Computed properties of PdZn4 (Immm)

This crystal was derived from PdCu4 (Immm) by replacing Cu by Zn.

Method
The geometry is from r2SCAN (500 eV cutoff) under symmetry constraints. Values from the hybrid HSE06, PBEsol and the machine-learned potential PET-OMAD-S follow a separate relaxation.

Computing times, on virtual CPUs of a shared AMD EPYC server
Method | k-points | One run
r2SCAN | 13×13×13 | 1.9 min on 1 CPU
PBEsol | 13×13×13 | 1.8 min on 1 CPU
r2SCAN+SOC | 13×13×13 | 2 min on 4 CPUs
HSE06 | 11×11×11 | 44 s on 12 CPUs
PET-OMAD-S | n/a | under 1 s on 1 CPU
One run is the wall time to compute the 5-atom cell from scratch, at fixed geometry with those k-points, plus any analysis of its bands, orbitals and charges, which differs between methods.

r2SCAN: This metal's shear constants change too much with the k-mesh or smearing to give. HSE06 tends to make a metal's bands too wide and its moments too large, so a GGA is often nearer to measurement. The density of states is a broadened average over interpolated bands, and can be 20% or more from the value at the Fermi level itself.

Structure
The crystal is orthorhombic (Immm). Its primitive cell in JSON:
{"lattice_angstrom": [[-2.8108, 0.0, 0.0], [0.0, 3.74, 0.0], [1.4054, -1.87, -6.6979]], "species": ["Zn", "Zn", "Zn", "Zn", "Pd"], "fractional": [[0.8012, 0.8012, 0.6025], [0.1988, 0.1988, 0.3975], [0.5984, 0.5984, 0.1968], [0.4016, 0.4016, 0.8032], [0.0, 0.0, 0.0]]}

Properties
Property | Method and value
Formation energy (eV/atom) | r2SCAN gives −0.246, HSE06 gives −0.308, PBEsol gives −0.246, PET-OMAD-S gives −0.265
Volume per atom (Å³) | r2SCAN gives 14.08, HSE06 gives 14.68, PBEsol gives 13.88, PET-OMAD-S gives 13.84
Bulk modulus (GPa) | r2SCAN gives 115, PBEsol gives 118, PET-OMAD-S gives 116
Density of states at E_F (states/eV per atom) | r2SCAN gives 0.28, HSE06 gives 0.25, PBEsol gives 0.28
Highest phonon at Γ (cm⁻¹) | PBEsol gives 194, PET-OMAD-S gives 198

It has no band gap in r2SCAN. It has none in HSE06 either.

Stability
At 0 K, PBEsol finds no imaginary vibration at the zone centre.